Crystal record: Mn3Ni3GeP2 (P-6)

This crystal was derived from Mn3Ni3AsP2 (P-6; itself made from MnNiP by substitution) by replacing As by Ge.

Method
The geometry is from PBE (420 eV cutoff) under symmetry constraints. Single-point runs followed with r2SCAN. Values from the machine-learned potential SevenNet-l3i5 follow a separate relaxation.

Computing times, on virtual CPUs of a shared Intel Xeon (Granite Rapids) server
Method | k-points | One run
PBE | 6×6×9 | 2.1 min on 2 CPUs
r2SCAN | 6×6×9 | 3.5 min on 2 CPUs
SevenNet-l3i5 | n/a | under 1 s on 1 CPU
One run is the wall time to compute the 9-atom cell from scratch, at fixed geometry with those k-points, plus any analysis of its bands, orbitals and charges, which differs between methods.

The density of states is a broadened average over interpolated bands, and can be 20% or more from the value at the Fermi level itself. The formation energy's elemental references include antiferromagnetic fcc Mn and orthorhombic P. Bulk Mn3Ni3GeP2 was computed with parallel spins. At its relaxed geometry under PBE, the lower of two antiparallel starts ends about 25 meV per magnetic atom higher, and no other order was tried.

Structure
{"space_group": "P-6 (No. 174)", "abc_angstrom": [5.975, 5.975, 3.479], "angles": [90, 90, 120], "sites": [["P", "1e", 0.6667, 0.3333, 0], ["P", "1d", 0.3333, 0.6667, 0.5], ["Mn", "3j", 0.2772, 0.35, 0], ["Ni", "3k", 0.4206, 0.0762, 0.5], ["Ge", "1b", 0, 0, 0.5]]}

Properties
Property | Method and value
Formation energy (eV/atom) | PBE gives −0.467, SevenNet-l3i5 gives −0.501
Spin moment per atom (μB) | PBE gives 0.86, r2SCAN gives 1.09
Volume per atom (Å³) | PBE gives 11.95, SevenNet-l3i5 gives 11.87
Bulk modulus (GPa) | SevenNet-l3i5 gives 169
Density of states at E_F (states/eV per atom) | PBE gives 0.59, r2SCAN gives 0.49

It has no band gap in PBE, and the states at the Fermi level are mainly Mn d and Ni d.

Stability
At 0 K, SevenNet-l3i5 finds no imaginary vibration in a supercell of 18 atoms.